KNbO2 (P63/mmc)

KNbO2 was built from LiNbO2 (P63/mmc) by replacing Li by K.

PBEsol: plane-wave DFT (VASP), gave the structure
PBE0@PBE: hybrid DFT (GPAW), at the PBEsol geometry
PET-OMAD-S: machine-learned potential, relaxed for itself

Computing times, on virtual CPUs of a shared Intel Xeon server
Method | k-points | One run
PBEsol (VASP) | 9×9×2 | not given
LAK (VASP) | 9×9×2 | not given
PBE0@PBE (GPAW) | 5×5×1 | 1.7 min on 2 CPUs
PET-OMAD-S | n/a | under 1 s on 1 CPU
One run is the wall time to compute the 8-atom cell from scratch, at fixed geometry with those k-points, plus any analysis of its bands, orbitals and charges, which differs between methods.

The PBE0@PBE k-mesh misses a band edge, which was reached by a step of 0.46 eV along the PBEsol bands. The thermal expansion is from quasi-harmonic theory to first order, for the perfect crystal. Against 85 measured crystals, PBEsol's mean coefficient was typically 8% off in insulators and 12% in metals, mostly too low, and one time in ten a quarter off or more. The phonons were computed in supercells, with k-meshes of their own. The learned potential's expansion is only a rough guide: typically 10% off PBEsol's, and at times a third or more. Against 17 measured crystals, PBEsol was typically 15% off along one axis, and one time in ten a third off or more. The c axis is each cell's own axis of highest symmetry.

Hexagonal, P63/mmc (No. 194), with a = 2.998 Å, c = 12.780 Å
K 2a (0, 0, 0)
O 4f (1/3, 2/3, 0.1506)
Nb 2d (2/3, 1/3, 1/4)

Property | PBEsol | PBE0@PBE | PET-OMAD-S
Band gap (eV) | 1.21 | 2.61 | n/a
Formation energy (eV/atom) | −2.237 | n/a | n/a
Volume per atom (Å³) | 12.43 | n/a | 12.43
Mean linear thermal expansion coefficient at 300 K (10⁻⁶/K) | 8.95 | n/a | 10.00
Thermal expansion coefficient across the c axis at 300 K (10⁻⁶/K) | 7.04 | n/a | 8.14

In PBEsol the gap is indirect; the valence edge is mainly Nb d and O p; the conduction edge is mainly Nb d.

At 0 K, PBEsol finds no imaginary vibration at the zone centre.